Relaxed structures: AgCuNiSn

Films of AgCuNiSn with (110) faces were cut to different thicknesses. Each has the bulk's composition, and bare surfaces. The in-plane lattice was held at the bulk's, and all atoms relaxed.

The (110) surface of AgCuNiSn (F-43m), 4.4 Å film, relaxed in PBEsol (GPAW):
8
Lattice="6.1622 0 0 0 4.3574 0 0 0 15.1796" pbc="T T F"
Ag 0.084 2.179 6.194
Sn 2.997 2.179 6.372
Cu 4.472 0 6.705
Ni 1.69 0 6.918
Ni 4.771 2.179 8.261
Cu 1.391 2.179 8.475
Sn 6.078 0 8.807
Ag 3.165 0 8.986

The (110) surface of AgCuNiSn (F-43m), 6.5 Å film, relaxed in PBEsol (GPAW):
12
Lattice="6.1622 0 0 0 4.3574 0 0 0 17.3591" pbc="T T F"
Sn 3.036 2.179 6.343
Cu 4.576 0 6.503
Ag 0.002 2.179 6.495
Ni 1.584 0 6.687
Ag 3.157 0 8.68
Sn 6.122 0 8.68
Cu 1.651 2.179 8.68
Ni 4.566 2.179 8.68
Ni 1.584 0 10.673
Cu 4.576 0 10.857
Ag 0.002 2.179 10.864
Sn 3.036 2.179 11.016

The (110) surface of AgCuNiSn (F-43m), 8.7 Å film, relaxed in PBEsol (GPAW):
16
Lattice="6.1622 0 0 0 4.3574 0 0 0 19.5387" pbc="T T F"
Sn 3.006 2.179 6.105
Ag 0.026 2.179 6.41
Ni 1.785 0 6.809
Cu 4.345 0 6.759
Cu 1.755 2.179 8.427
Ni 4.463 2.179 8.364
Sn 0.007 0 8.64
Ag 3.1 0 9.094
Ag 0.019 2.179 10.445
Sn 3.088 2.179 10.898
Cu 4.836 0 11.111
Ni 1.382 0 11.175
Ni 4.866 2.179 12.73
Cu 1.264 2.179 12.78
Ag 3.107 0 13.129
Sn 6.088 0 13.434
